Computed properties of Al2BiPO8 (P222)

The starting structure is that of AlPS4 (P222), with S replaced by O and half of the P replaced by Bi in one ordered arrangement.

How was it computed?
VASP relaxed the cell in PBE+D3(BJ), with PBE PAW potentials (O, Al, P, Bi_d), a 520 eV cutoff, Gaussian smearing of 0.02 eV. That geometry also served for the hybrid HSE06@PBE (GPAW).

Computing times, on virtual CPUs of a shared server
Method | k-points | One run
PBE+D3(BJ) (VASP) | 5×6×4 | not given
r2SCAN+rVV10 (VASP) | 5×6×4 | not given
HSE06@PBE (GPAW) | 3×3×2 | 1.7 min on 4 CPUs
One run is the wall time to compute the 12-atom cell from scratch, at fixed geometry with those k-points, plus any analysis of its bands, orbitals and charges, which differs between methods.

A machine-learned potential finds that this structure, once disturbed, distorts and gains at least 161 meV per atom. The HSE06@PBE k-mesh misses a band edge, which was reached by a step of 0.09 eV along the PBE+D3(BJ) bands. Spin-orbit coupling is left out of the properties listed below, though the crystal holds Bi. The formation energy's elemental references include orthorhombic P.

Where are the atoms?
The crystal is orthorhombic (P222). Its primitive cell in extended XYZ format, in Å:
12
Lattice="5.5709 0 0 0 4.8233 0 0 0 6.9166" pbc="T T T"
O 0.841 1.378 0.835
O 0.841 3.445 6.082
O 4.729 1.378 6.082
O 4.729 3.445 0.835
O 4.023 3.893 4.416
O 4.023 0.93 2.5
O 1.548 3.893 2.5
O 1.548 0.93 4.416
Al 0 0 0
Al 2.785 0 3.458
P 0 2.412 0
Bi 0 0 3.458

What does the calculation predict?
Property | PBE+D3(BJ) | HSE06@PBE
Band gap (eV) | 1.53 | 3.20
Formation energy (eV/atom) | −1.768 | n/a
Volume per atom (Å³) | 15.49 | n/a
Harmonic-mean electron mass (m_e) | 0.915 | n/a

In PBE+D3(BJ) the gap is indirect; the valence edge is mainly O p; the conduction edge is mainly O p and Bi s.

What is known of its stability?
At 0 K, the machine-learned potential SevenNet-l3i5+D3(BJ) finds it unstable, with imaginary vibration at the zone centre (down to 102i cm⁻¹).